Relaxed structures: WMo3

In WMo3, every W atom was replaced by Ti, Nb or Ta. Each began in the structure of WMo3, and the atoms and the lattice relaxed within its symmetry.

WMo3 (Cmmm), relaxed in r2SCAN (VASP):
{"group": "Cmmm", "cell": {"a": 3.159, "b": 4.474, "c": 8.93}, "sites": [["Mo", "2d", 0, 0, 0.5], ["Mo", "4l", 0, 0.5, 0.2505], ["W", "2a", 0, 0, 0]]}

WMo3 (Cmmm), relaxed in LDA (GPAW):
{"group": "Cmmm", "cell": {"a": 3.116, "b": 4.402, "c": 8.814}, "sites": [["Mo", "2d", 0, 0, 0.5], ["Mo", "4l", 0, 0.5, 0.2508], ["W", "2a", 0, 0, 0]]}

TiMo3 (Cmmm), relaxed in LDA (GPAW):
{"group": "Cmmm", "cell": {"a": 3.096, "b": 4.446, "c": 8.705}, "sites": [["Mo", "2d", 0, 0, 0.5], ["Mo", "4l", 0, 0.5, 0.2512], ["Ti", "2a", 0, 0, 0]]}

TaMo3 (Cmmm), relaxed in r2SCAN (VASP):
{"group": "Cmmm", "cell": {"a": 3.184, "b": 4.541, "c": 8.969}, "sites": [["Mo", "2d", 0, 0, 0.5], ["Mo", "4l", 0, 0.5, 0.2559], ["Ta", "2a", 0, 0, 0]]}

TiMo3 (Cmmm), held on the lattice of WMo3, relaxed in r2SCAN (VASP):
{"group": "Cmmm", "cell": {"a": 3.159, "b": 4.474, "c": 8.931}, "sites": [["Mo", "2d", 0, 0, 0.5], ["Mo", "4l", 0, 0.5, 0.2521], ["Ti", "2a", 0, 0, 0]]}

TiMo3 (Cmmm), held on the lattice of WMo3, relaxed in PBEsol (VASP):
{"group": "Cmmm", "cell": {"a": 3.138, "b": 4.437, "c": 8.882}, "sites": [["Mo", "2d", 0, 0, 0.5], ["Mo", "4l", 0, 0.5, 0.2517], ["Ti", "2a", 0, 0, 0]]}

TiMo3 (Cmmm), held on the lattice of WMo3, relaxed in LDA (GPAW):
{"group": "Cmmm", "cell": {"a": 3.116, "b": 4.403, "c": 8.814}, "sites": [["Mo", "2d", 0, 0, 0.5], ["Mo", "4l", 0, 0.5, 0.2515], ["Ti", "2a", 0, 0, 0]]}

TiMo3 (Cmmm), held on the lattice of WMo3, relaxed in PBE (CP2K):
{"group": "Cmmm", "cell": {"a": 3.162, "b": 4.478, "c": 8.95}, "sites": [["Mo", "2d", 0, 0, 0.5], ["Mo", "4l", 0, 0.5, 0.2522], ["Ti", "2a", 0, 0, 0]]}
